Relaxed structures: NaSe

In NaSe, every Se atom was replaced by S or Te. Each began in the structure of NaSe, and the atoms and the lattice relaxed within its symmetry.

NaSe (P-1), relaxed in r2SCAN:
{"group": "P-1", "cell": {"a": 4.797, "b": 5.06, "c": 5.684, "alpha": 64.36, "beta": 87.5, "gamma": 65.29}, "sites": [["Na", "2i", 0.2349, 0.0914, 0.2368], ["Se", "2i", 0.4241, 0.523, 0.787]]}

NaS (P-1), relaxed in r2SCAN:
{"group": "P-1", "cell": {"a": 4.521, "b": 4.921, "c": 5.427, "alpha": 65.21, "beta": 69.52, "gamma": 65.12}, "sites": [["Na", "2i", 0.2383, 0.3069, 0.7637], ["S", "2i", 0.4332, 0.3293, 0.1928]]}

NaS (P-1), relaxed in PBEsol:
{"group": "P-1", "cell": {"a": 4.597, "b": 4.84, "c": 5.41, "alpha": 63.65, "beta": 87.7, "gamma": 64.81}, "sites": [["Na", "2i", 0.2355, 0.0797, 0.2389], ["S", "2i", 0.4283, 0.5231, 0.8025]]}

NaTe (P-1), relaxed in r2SCAN:
{"group": "P-1", "cell": {"a": 5.226, "b": 5.456, "c": 6.182, "alpha": 64.82, "beta": 85.22, "gamma": 64.19}, "sites": [["Na", "2i", 0.24, 0.1019, 0.2422], ["Te", "2i", 0.4194, 0.525, 0.7741]]}

NaS (P-1), held on the lattice of NaSe, relaxed in r2SCAN:
{"group": "P-1", "cell": {"a": 4.8, "b": 5.059, "c": 5.683, "alpha": 64.38, "beta": 87.46, "gamma": 65.27}, "sites": [["Na", "2i", 0.2468, 0.0743, 0.2364], ["S", "2i", 0.42, 0.5277, 0.8127]]}

NaS (P-1), held on the lattice of NaSe, relaxed in PBEsol:
{"group": "P-1", "cell": {"a": 4.868, "b": 4.972, "c": 5.43, "alpha": 66.76, "beta": 86.63, "gamma": 64.92}, "sites": [["Na", "2i", 0.2389, 0.0881, 0.2378], ["S", "2i", 0.4228, 0.5246, 0.8063]]}
